Tetragonal Pb2Mg2SeTe3 from first principles

Pb2Mg2SeTe3 was built from Cd2Zn2SeTe3 (P-4m2; itself made from ZnTe by substitution) by replacing Cd by Pb, then replacing Zn by Mg.

Method
HSE06: hybrid DFT (VASP), gave the structure
r2SCAN: meta-GGA DFT (VASP), relaxed for itself
PET-OMAD-S: machine-learned potential, relaxed for itself

Computing times, on virtual CPUs of a shared Intel Xeon server
Method | k-points | One run
HSE06 (VASP) | 4×4×1 | 5.4 min on 2 CPUs
r2SCAN (VASP) | 6×6×2 | 3.4 min on 2 CPUs
LAK (VASP) | 6×6×2 | 7.4 min on 2 CPUs
MS1 (VASP) | 6×6×2 | 3.1 min on 2 CPUs
HSEsol (VASP) | 4×4×1 | 75 s on 6 CPUs
G0W0@r2SCAN (VASP) | 4×4×1 | 18 min on 16 CPUs
evGW0@r2SCAN (VASP) | 4×4×1 | 21 min on 16 CPUs
PET-OMAD-S | n/a | under 1 s on 1 CPU
One run is the wall time to compute the 8-atom cell from scratch, at fixed geometry with those k-points, plus any analysis of its bands, orbitals and charges, which differs between methods. Semilocal runs correct the energies, forces and stresses of HSE06 (VASP) and HSEsol (VASP) for a coarse k-mesh, and a single run's time leaves them out.

A machine-learned potential finds that this structure, once disturbed, distorts and gains at least 54 meV per atom. Spin-orbit coupling is left out of the properties listed below, though the crystal holds Pb and Te. The HSE06 k-mesh is coarse, which can put its gap about 0.05 eV off.

Structure
{"space_group": "P-4m2 (No. 115)", "abc_angstrom": [4.654, 4.654, 13.935], "angles": [90, 90, 90], "sites": [["Mg", "2g", 0.5, 0, 0.4111], ["Se", "1d", 0, 0, 0.5], ["Pb", "2g", 0, 0.5, 0.1494], ["Te", "2f", 0.5, 0.5, 0.2993], ["Te", "1a", 0, 0, 0]]}

Properties
Property | Method and value
Band gap (eV) | HSE06 gives 1.06, r2SCAN gives 0.77
Formation energy (eV/atom) | HSE06 gives −0.688, r2SCAN gives −0.719, PET-OMAD-S gives −0.519
Volume per atom (Å³) | HSE06 gives 37.73, r2SCAN gives 37.68, PET-OMAD-S gives 37.04
Harmonic-mean electron mass (m_e) | HSE06 gives 0.732, r2SCAN gives 0.754

In HSE06 the gap is indirect; the conduction edge is mainly Pb p. The self-consistent evGW0@r2SCAN in the program VASP gives a band gap of 1.12 eV.

Stability
At 0 K, PET-OMAD-S finds a vibration that is very soft or unstable.